SbGa3Al2N6 (P3m1)

This crystal was modelled from InGa3Al2N6 (P3m1; itself made from GaN by substitution) by replacing In by Sb.

Method
PBEsol: plane-wave DFT (VASP), gave the structure
PET-OMAD-S: machine-learned potential, relaxed for itself
PBE: plane-wave DFT (our DFT code), relaxed for itself

Computing times, on virtual CPUs of a shared Intel Xeon (Granite Rapids) server
Method | k-points | One run
PBEsol (VASP) | 11×11×2 | not given
PBE (our DFT code) | 11×11×2 | 48 s on 1 CPU
r2SCAN (our DFT code) | 11×11×2 | 79 s on 1 CPU
HSE06+D3(BJ)-ATM (our DFT code) | 6×6×1 | 5.1 min on 1 CPU
PET-OMAD-S | n/a | under 1 s on 1 CPU
One run is the wall time to compute the 12-atom cell from scratch, at fixed geometry with those k-points, plus any analysis of its bands, orbitals and charges, which differs between methods.

A machine-learned potential finds that this structure, once disturbed, distorts and gains at least 25 meV per atom. The density of states is a broadened average over interpolated bands, and can be 20% or more from the value at the Fermi level itself.

Structure
The crystal is trigonal (P3m1). Its primitive cell in extended XYZ format, in Å:
12
Lattice="3.1725 0 0 -1.5862 2.7474 0 0 0 16.4181" pbc="T T T"
N 1.586 0.916 4.324
N 0 1.832 1.748
N 1.586 0.916 10.518
N 0 1.832 8.085
N 1.586 0.916 15.567
N 0 1.832 13.113
Al 1.586 0.916 8.598
Al 1.586 0.916 13.649
Ga 1.586 0.916 2.356
Ga 0 1.832 11.129
Ga 0 1.832 16.186
Sb 0 1.832 5.548

Stability
At 0 K, PET-OMAD-S finds a vibration that is very soft or unstable.

Properties
Method | Formation energy (eV/atom) | Volume per atom (Å³) | Density of states within 0.4 eV of E_F (states/eV per atom)
PBEsol | −0.627 | 11.93 | 0.20
PET-OMAD-S | −0.627 | 11.97 | n/a
PBE | −0.456 | 12.34 | 0.22

It has no band gap in PBEsol, and the states at the Fermi level are mainly N p.